Relaxed structures: SiO2

A uniaxial stress strained SiO2 along [001]. Positive strain is tensile. The atoms and the rest of the lattice relaxed, so that the only stress is the imposed one.

SiO2 (Fd-3m), unstable to distortion according to a learned potential, relaxed in PBE+D3(BJ) (Quantum ESPRESSO):
{"group": "Fd-3m", "origin": 2, "cell": {"a": 7.448}, "sites": [["O", "16d", 0, 0, 0.5], ["Si", "8b", 0.125, 0.125, 0.625]]}

SiO2 (Fd-3m), unstable to distortion according to a learned potential, relaxed in PBE (SIESTA):
{"group": "Fd-3m", "origin": 2, "cell": {"a": 7.513}, "sites": [["O", "16d", 0, 0, 0.5], ["Si", "8b", 0.125, 0.125, 0.625]]}

SiO2 (Fd-3m), +1.2% uniaxial strain along [001], relaxed in r2SCAN (VASP):
{"group": "I4_1/amd", "origin": 2, "cell": {"a": 5.209, "c": 7.492}, "sites": [["O", "8c", 0, 0, 0], ["Si", "4a", 0, 0.25, 0.875]]}

SiO2 (Fd-3m), +1.2% uniaxial strain along [001], relaxed in PBEsol (VASP):
{"group": "I4_1/amd", "origin": 2, "cell": {"a": 5.233, "c": 7.526}, "sites": [["O", "8c", 0, 0, 0], ["Si", "4a", 0, 0.25, 0.875]]}

SiO2 (Fd-3m), +1.2% uniaxial strain along [001], relaxed in PBE+D3(BJ) (Quantum ESPRESSO):
{"group": "I4_1/amd", "origin": 2, "cell": {"a": 5.241, "c": 7.537}, "sites": [["O", "8c", 0, 0, 0], ["Si", "4a", 0, 0.25, 0.875]]}

SiO2 (Fd-3m), +1.2% uniaxial strain along [001], relaxed in PBE (SIESTA):
{"group": "I4_1/amd", "origin": 2, "cell": {"a": 5.287, "c": 7.603}, "sites": [["O", "8c", 0, 0, 0], ["Si", "4a", 0, 0.25, 0.875]]}

SiO2 (Fd-3m), +2.4% uniaxial strain along [001], relaxed in r2SCAN (VASP):
{"group": "I4_1/amd", "origin": 2, "cell": {"a": 5.184, "c": 7.58}, "sites": [["O", "8c", 0, 0, 0], ["Si", "4a", 0, 0.25, 0.875]]}

SiO2 (Fd-3m), +2.4% uniaxial strain along [001], relaxed in PBEsol (VASP):
{"group": "I4_1/amd", "origin": 2, "cell": {"a": 5.207, "c": 7.615}, "sites": [["O", "8c", 0, 0, 0], ["Si", "4a", 0, 0.25, 0.875]]}

SiO2 (Fd-3m), +2.4% uniaxial strain along [001], relaxed in PBE+D3(BJ) (Quantum ESPRESSO):
{"group": "I4_1/amd", "origin": 2, "cell": {"a": 5.215, "c": 7.627}, "sites": [["O", "8c", 0, 0, 0], ["Si", "4a", 0, 0.25, 0.875]]}

SiO2 (Fd-3m), +2.4% uniaxial strain along [001], relaxed in PBE (SIESTA):
{"group": "I4_1/amd", "origin": 2, "cell": {"a": 5.261, "c": 7.693}, "sites": [["O", "8c", 0, 0, 0], ["Si", "4a", 0, 0.25, 0.875]]}

SiO2 (Fd-3m), +3.6% uniaxial strain along [001], relaxed in r2SCAN (VASP):
{"group": "I4_1/amd", "origin": 2, "cell": {"a": 5.159, "c": 7.669}, "sites": [["O", "8c", 0, 0, 0], ["Si", "4a", 0, 0.25, 0.875]]}

SiO2 (Fd-3m), +3.6% uniaxial strain along [001], relaxed in PBEsol (VASP):
{"group": "I4_1/amd", "origin": 2, "cell": {"a": 5.182, "c": 7.704}, "sites": [["O", "8c", 0, 0, 0], ["Si", "4a", 0, 0.25, 0.875]]}

SiO2 (Fd-3m), +3.6% uniaxial strain along [001], relaxed in PBE+D3(BJ) (Quantum ESPRESSO):
{"group": "I4_1/amd", "origin": 2, "cell": {"a": 5.19, "c": 7.716}, "sites": [["O", "8c", 0, 0, 0], ["Si", "4a", 0, 0.25, 0.875]]}

SiO2 (Fd-3m), +3.6% uniaxial strain along [001], relaxed in PBE (SIESTA):
{"group": "I4_1/amd", "origin": 2, "cell": {"a": 5.236, "c": 7.784}, "sites": [["O", "8c", 0, 0, 0], ["Si", "4a", 0, 0.25, 0.875]]}

SiO2 (Fd-3m), +3.6% uniaxial strain along [001], other dimensions held, relaxed in r2SCAN (VASP):
{"group": "I4_1/amd", "origin": 2, "cell": {"a": 5.235, "c": 7.669}, "sites": [["O", "8c", 0, 0, 0], ["Si", "4a", 0, 0.25, 0.875]]}

SiO2 (Fd-3m), +3.6% uniaxial strain along [001], other dimensions held, relaxed in PBEsol (VASP):
{"group": "I4_1/amd", "origin": 2, "cell": {"a": 5.258, "c": 7.704}, "sites": [["O", "8c", 0, 0, 0], ["Si", "4a", 0, 0.25, 0.875]]}

SiO2 (Fd-3m), +3.6% uniaxial strain along [001], other dimensions held, relaxed in PBE+D3(BJ) (Quantum ESPRESSO):
{"group": "I4_1/amd", "origin": 2, "cell": {"a": 5.266, "c": 7.716}, "sites": [["O", "8c", 0, 0, 0], ["Si", "4a", 0, 0.25, 0.875]]}

SiO2 (Fd-3m), +3.6% uniaxial strain along [001], other dimensions held, relaxed in PBE (SIESTA):
{"group": "I4_1/amd", "origin": 2, "cell": {"a": 5.313, "c": 7.784}, "sites": [["O", "8c", 0, 0, 0], ["Si", "4a", 0, 0.25, 0.875]]}
